Tetragonal Zr5GeN8 from first principles

Zr5GeN8 was built from Zr3N4 (I-43d) by replacing 16.7% of the Zr by Ge in an ordered pattern.

HSE06: hybrid DFT (VASP), gave the structure
r2SCAN: meta-GGA DFT (VASP), relaxed for itself
GLLB-SC: DFT with a model potential (GPAW), at the HSE06 geometry

Computing times, on virtual CPUs of a shared Intel Xeon server
Method | k-points | One run
HSE06 (VASP) | 3×3×3 | not given
r2SCAN (VASP) | 5×5×5 | not given
GLLB-SC (GPAW) | 5×5×5 | 7.8 min on 4 CPUs
TM (VASP) | 5×5×5 | not given
M06 (VASP) | 3×3×3 | not given
One run is the wall time to compute the 14-atom cell from scratch, at fixed geometry with those k-points, plus any analysis of its bands, orbitals and charges, which differs between methods. Semilocal runs correct the energies, forces and stresses of HSE06 (VASP) for a coarse k-mesh, and a single run's time leaves them out.

A machine-learned potential finds that this structure, once disturbed, distorts and gains at least 57 meV per atom. The HSE06 k-mesh is coarse, which can put its gap about 0.05 eV off.

The crystal is tetragonal (I-4). Its primitive cell in extended XYZ format, in Å:
14
Lattice="-3.3586 3.3586 3.4612 3.3586 -3.3586 3.4612 3.3586 3.3586 -3.4612" pbc="T T T"
N 1.349 -1.235 2.035
N 3.657 -0.233 0.421
N 1.446 1.381 1.31
N 0.445 3.689 -0.305
N -1.349 4.593 2.035
N 3.06 3.592 0.421
N 1.912 -1.381 4.771
N 2.914 3.029 3.156
Ge 3.359 1.679 0.865
Zr 1.736 0.779 3.416
Zr 3.359 -1.679 2.596
Zr -1.736 2.58 3.416
Zr 2.458 3.302 -1.686
Zr 0.901 3.415 1.775

Property | HSE06 | r2SCAN | GLLB-SC
Band gap (eV) | 2.02 | 1.44 | 2.23
Formation energy (eV/atom) | −1.245 | −1.362 | n/a
Volume per atom (Å³) | 11.16 | 11.34 | n/a
Harmonic-mean electron mass (m_e) | n/a | 0.574 | n/a

In HSE06 the valence edge is mainly N p. TM in the program VASP disagrees on the harmonic-mean electron mass, giving 0.291 m_e. PBEsol in the program Quantum ESPRESSO disagrees on the band gap, giving 0.74 eV. The machine-learned potential PET-MAD-S 1.6 has no result, as it relaxes the crystal to another structure.

At 0 K, PBEsol in the program Quantum ESPRESSO finds it unstable, with imaginary vibration at the zone centre (down to 49i cm⁻¹).